Computed properties of In3BSb4 (Amm2)

This crystal was modelled from Ga3BP4 (Amm2; itself made from GaP by substitution) by replacing Ga by In, then replacing P by Sb.

Structure relaxed by r2SCAN in the program VASP. Relaxed separately: PBEsol (VASP) and the machine-learned potential MACE-MPA-0.

Computing times, on virtual CPUs of a shared Intel Xeon server
Method | k-points | One run
r2SCAN (VASP) | 10×6×6 | not given
r2SCAN (GPAW) | 10×6×6 | 4.9 min on 8 CPUs
PBEsol (VASP) | 10×6×6 | not given
LAK (VASP) | 10×6×6 | not given
HSE06 (VASP) | 10×6×6 | not given
MACE-MPA-0 | n/a | under 1 s on 1 CPU
One run is the wall time to compute the 8-atom cell from scratch, at fixed geometry with those k-points, plus any analysis of its bands, orbitals and charges, which differs between methods. HSE06 (VASP) takes its exact exchange from every second k-point along each axis.

The density of states is a broadened average over interpolated bands, and can be 20% or more from the value at the Fermi level itself.

Orthorhombic, Amm2 (No. 38), with a = 4.395 Å, b = 8.837 Å, c = 12.614 Å
B 2a (0, 0, 0.0031)
Sb 2b (1/2, 0, 0.3746), 4d (0, 0.219, 0.1105), 2b (1/2, 0, 0.8990)
In 4e (1/2, 0.253, 0.2492), 2a (0, 0, 0.5039)

Method | Formation energy (eV/atom) | Volume per atom (Å³) | Bulk modulus (GPa) | Density of states at E_F (states/eV per atom)
r2SCAN | 0.093 | 30.62 | n/a | 0.08
PBEsol | 0.217 | 29.98 | n/a | 0.11
MACE-MPA-0 | 0.141 | 31.25 | 46 | n/a

It has no band gap in r2SCAN.

At 0 K, MACE-MPA-0 finds no imaginary vibration in a supercell of 16 atoms. In r2SCAN it is unstable against its elements.